Computed properties of BiSb2Te4 (R-3m)

The starting structure is a calculated one from the Alexandria database (agm005915521).

The geometry is from r2SCAN+D3(BJ) (our DFT code, 500 eV cutoff) under symmetry constraints. Values from rVV10 (our DFT code), BEEF-vdW (VASP) and LDA (VASP) follow a separate relaxation.

Computing times, on virtual CPUs of a shared AMD EPYC server
Method | k-points | One run
r2SCAN+D3(BJ) (our DFT code) | 9×9×9 | 2.4 min on 1 CPU
r2SCAN+D3(BJ) (VASP) | 9×9×9 | not given
rVV10 (our DFT code) | 9×9×9 | 92 s on 1 CPU
BEEF-vdW (VASP) | 9×9×9 | not given
LDA (VASP) | 9×9×9 | not given
r2SCAN (VASP) | 9×9×9 | not given
HSE06+D3(BJ) (our DFT code) | 9×9×9 | 88 s on 16 CPUs
HSE03 (our DFT code) | 9×9×9 | 58 s on 16 CPUs
One run is the wall time to compute the 7-atom cell from scratch, at fixed geometry with those k-points, plus any analysis of its bands, orbitals and charges, which differs between methods.

BEEF-vdW is a GGA with nonlocal correlation for dispersion forces, fitted with surface chemistry in mind. The density of states is a broadened average over interpolated bands, and can be 20% or more from the value at the Fermi level itself.

{"space_group": "R-3m (No. 166, hexagonal axes)", "abc_angstrom": [4.479, 4.479, 39.634], "angles": [90, 90, 120], "sites": [["Sb", "6c", 0, 0, 0.4284], ["Te", "6c", 0, 0, 0.1336], ["Te", "6c", 0, 0, 0.2876], ["Bi", "3a", 0, 0, 0]]}

Property | Method and value
Formation energy (eV/atom) | r2SCAN+D3(BJ) gives −0.096, rVV10 gives −0.098, BEEF-vdW gives −0.093, LDA gives −0.097
Volume per atom (Å³) | r2SCAN+D3(BJ) gives 32.79, rVV10 gives 34.62, BEEF-vdW gives 35.20, LDA gives 31.26
Density of states at E_F (states/eV per atom) | r2SCAN+D3(BJ) gives 0.47, rVV10 gives 0.54, BEEF-vdW gives 0.52, LDA gives 0.49
Highest phonon at Γ (cm⁻¹) | rVV10 gives 127

It has no band gap in r2SCAN+D3(BJ), and the states at the Fermi level are mainly Sb p, Te p and Bi p. It has none in HSE06+D3(BJ) or HSE03 either. With 11×11×11 k-points in place of 9×9×9, r2SCAN+D3(BJ) gives a density of states at E_F of 0.52 states/eV per atom.

At 0 K, local-orbital LDA in the program SIESTA finds no imaginary vibration at the zone centre.